Relaxed structures: ScPtSn

The outermost plane of Pt on both faces of a (10-10) film of ScPtSn was replaced by Ni, Cu or Pd. The film has 12 atoms in its cell. They relaxed, at the in-plane lattice that an earlier step gave it.

A (10-10) film of ScPtSn, about 8 Å thick, relaxed in PBEsol:
12
Lattice="4.4982 0 0 0 6.6705 0 0 0 19.4927" pbc="T T F"
Sn 0 5.008 6.365
Pt 0 2.333 6.667
Sc 2.249 3.34 7.746
Sc 2.249 6.576 7.793
Sn 0 1.395 9.1
Pt 0 5.273 9.109
Pt 2.249 1.938 10.383
Sn 2.249 4.73 10.393
Sc 0 0.004 11.747
Sc 0 3.241 11.699
Pt 2.249 5.668 12.826
Sn 2.249 1.673 13.128

A (10-10) film of ScPtSn, about 8 Å thick, relaxed in r2SCAN:
12
Lattice="4.4982 0 0 0 6.6705 0 0 0 19.4927" pbc="T T F"
Sn 0 4.99 6.33
Pt 0 2.291 6.646
Sc 2.249 3.358 7.721
Sc 2.249 6.584 7.699
Sn 0 1.405 9.105
Pt 0 5.296 9.097
Pt 2.249 1.961 10.396
Sn 2.249 4.74 10.388
Sc 0 0.023 11.771
Sc 0 3.248 11.794
Pt 2.249 5.627 12.847
Sn 2.249 1.655 13.163

A (10-10) film of ScPtSn, about 8 Å thick, with Ni for the outermost Pt, relaxed in PBEsol:
12
Lattice="4.4982 0 0 0 6.6705 0 0 0 19.7627" pbc="T T F"
Sn 0 4.944 6.526
Ni 0 2.455 6.883
Sc 2.249 3.346 7.976
Sc 2.249 6.534 7.995
Sn 0 1.433 9.125
Pt 0 5.212 9.252
Pt 2.249 1.877 10.511
Sn 2.249 4.769 10.637
Sc 0 0.011 11.787
Sc 0 3.198 11.768
Ni 2.249 5.79 12.879
Sn 2.249 1.608 13.237

A (10-10) film of ScPtSn, about 8 Å thick, with Ni for the outermost Pt, relaxed in r2SCAN:
12
Lattice="4.4982 0 0 0 6.6705 0 0 0 19.7627" pbc="T T F"
Sn 0 4.921 6.478
Ni 0 2.423 6.865
Sc 2.249 6.541 7.9
Sc 2.249 3.354 7.955
Sn 0 1.444 9.132
Pt 0 5.24 9.224
Pt 2.249 1.905 10.539
Sn 2.249 4.78 10.631
Sc 0 0.019 11.808
Sc 0 3.206 11.863
Ni 2.249 5.758 12.898
Sn 2.249 1.586 13.284

A (10-10) film of ScPtSn, about 8 Å thick, with Cu for the outermost Pt, relaxed in PBEsol:
12
Lattice="4.4982 0 0 0 6.6705 0 0 0 19.7627" pbc="T T F"
Sn 0 4.969 6.542
Cu 0 2.396 6.765
Sc 2.249 3.407 8.042
Sc 2.249 6.511 7.986
Sn 0 1.41 9.099
Pt 0 5.23 9.273
Pt 2.249 1.895 10.49
Sn 2.249 4.746 10.664
Sc 0 0.072 11.721
Sc 0 3.175 11.776
Cu 2.249 5.732 12.998
Sn 2.249 1.634 13.221

A (10-10) film of ScPtSn, about 8 Å thick, with Cu for the outermost Pt, relaxed in r2SCAN:
12
Lattice="4.4982 0 0 0 6.6705 0 0 0 19.7627" pbc="T T F"
Sn 0 4.946 6.489
Cu 0 2.363 6.749
Sc 2.249 6.519 7.89
Sc 2.249 3.416 8.012
Sn 0 1.417 9.111
Pt 0 5.264 9.239
Pt 2.249 1.928 10.524
Sn 2.249 4.752 10.651
Sc 0 0.08 11.751
Sc 0 3.184 11.873
Cu 2.249 5.698 13.014
Sn 2.249 1.611 13.274

A (10-10) film of ScPtSn, about 8 Å thick, with Pd for the outermost Pt, relaxed in PBEsol:
12
Lattice="4.4982 0 0 0 6.6705 0 0 0 19.7627" pbc="T T F"
Sn 0 4.995 6.556
Pd 0 2.288 6.714
Sc 2.249 3.376 7.94
Sc 2.249 6.548 7.959
Sn 0 1.436 9.16
Pt 0 5.28 9.289
Pt 2.249 1.945 10.474
Sn 2.249 4.772 10.603
Sc 0 0.041 11.823
Sc 0 3.213 11.804
Pd 2.249 5.623 13.049
Sn 2.249 1.66 13.207

A (10-10) film of ScPtSn, about 8 Å thick, with Pd for the outermost Pt, relaxed in r2SCAN:
12
Lattice="4.4982 0 0 0 6.6705 0 0 0 19.7627" pbc="T T F"
Sn 0 4.987 6.525
Pd 0 2.246 6.681
Sc 2.249 3.394 7.919
Sc 2.249 6.55 7.884
Sn 0 1.445 9.158
Pt 0 5.302 9.282
Pt 2.249 1.967 10.48
Sn 2.249 4.78 10.605
Sc 0 0.059 11.843
Sc 0 3.214 11.879
Pd 2.249 5.581 13.082
Sn 2.249 1.652 13.238
